Triclinic Sr2IrCoO6 from first principles

The starting structure is that of Sr2CuOsO6 (I4/m), with Cu replaced by Co, and Os replaced by Ir.

VASP relaxed the atoms and the lattice in PBE+U, with PBE PAW potentials (O, Co, Sr_sv, Ir), a 520 eV cutoff, Gaussian smearing of 0.05 eV, U = 3.32 eV on Co d and 4×4×3 k-points along the computed cell's own vectors. r2SCAN was run once at that geometry, with no U, from the same starting spins. The spins are collinear and spin–orbit coupling is left out, so no moment has an orbital part. An atom's moment is the part within a sphere round it, so the atoms' moments needn't add up to the cell's. In a test, such moments on V to Ni lay typically 0.2 to 0.4 μB from measured ordered moments. In a test, a search of spin orders like the one below ended with antiparallel spins for three in four known antiferromagnets, and with parallel ones for seven in eight ferromagnets.

Computing times, on virtual CPUs of a shared Intel Xeon server
Method | k-points | Work | Runs | Total CPU time
PBE+U (VASP) | 4×4×3 | 1 cell of 20 atoms, relaxed | 81 | 44 h
r2SCAN (VASP) | 4×4×3 | 1 cell of 20 atoms, fixed geometry | 1 | 2.2 h
A total includes any relaxation, mostly from another method's geometry, and further runs for band edges, spin states, other properties or references, whose cells and meshes can differ.

The relaxed crystal lies within 0.1 Å of the higher symmetry P21/c. In a test of crystals so near a higher symmetry, about one in twenty had stopped over 1 meV per atom short of its minimum. The PBE+U formation energy is against the pure elements, each relaxed by the same method but with no U on Co. It includes the fitted corrections of Wang et al. (2021) that the Materials Project uses: −0.687 eV for each O and −1.638 eV for each Co. In a test on known compounds, such values lay typically 0.05 eV per atom from measured enthalpies, and over 0.18 in one case of ten. It doesn't show whether the crystal is stable against other compounds.

The crystal is triclinic (P-1). Its 20-atom cell in fractional coordinates:
a, b, c = 5.675, 5.647, 7.916 Å; α, β, γ = 90.02°, 90.05°, 89.77°
O 0.0597 0.001 0.2553
O 0.2334 0.2809 0.9714
O 0.9375 0.9984 0.7428
O 0.2154 0.2672 0.5271
O 0.2817 0.7663 0.9659
O 0.2632 0.7812 0.5316
O 0.5579 0.4863 0.7559
O 0.7817 0.7322 0.4709
O 0.4393 0.5131 0.2422
O 0.7638 0.7185 0.0266
O 0.734 0.2182 0.4665
O 0.7155 0.2331 0.0321
Co 0.9986 0.9997 0.999
Co 0.4986 0.4997 0.499
Sr 0.9939 0.4778 0.2484
Sr 0.5018 0.9775 0.2487
Sr 0.4953 0.0219 0.7493
Sr 0.0033 0.5216 0.7496
Ir 0.9986 0.9997 0.499
Ir 0.4986 0.4997 0.999

Spin moments in μB, in the same order of atoms:
PBE+U: −0.09 0.18 −0.09 −0.19 0.19 −0.20 0.11 −0.19 0.11 0.18 −0.20 0.19 2.74 −2.74 0.00 0.00 0.00 0.00 −1.41 1.40
r2SCAN: −0.07 0.21 −0.07 −0.21 0.22 −0.22 0.08 −0.21 0.08 0.21 −0.22 0.22 2.76 −2.76 0.00 0.00 0.00 0.00 −1.48 1.48

Net spin moment of the 20-atom cell: PBE+U gives 0.00 μB, r2SCAN gives 0.00 μB
Formation energy: PBE+U gives −2.125 eV/atom
Volume: PBE+U gives 12.69 Å³ per atom

In PBE+U the state given has antiparallel spins that cancel, and a gap at the computed k-points. Its spins started with sizes of 4 μB on Co and 1 μB on Ir. The cell was doubled to hold this order. The crystal was first relaxed from a start with parallel spins, and two other patterns of signs were then tried at that geometry. The lower lay 20 meV per atom of Co or Ir below the first state, so it was relaxed in its turn and was taken further. The first had parallel spins, with a net moment of 11.79 μB for this cell. An order that wasn't tried may lie lower. The same was done from low starting moments on Co, which ended 70 meV per atom higher, with up to 1.3 μB on Co. While the symmetry was kept, the lowest of these states had partly filled d levels and no gap. So it was relaxed again with no symmetry, which lets the d orbitals fill otherwise. That lowered it by 39 meV per atom, and gave the structure and values here. The orders weren't compared again. Any distortions of under 0.02 Å were then averaged out. The crystal started in the space group I4/m and ended in P-1. That change may belong to this one state at 0 K, and need not be seen in a sample.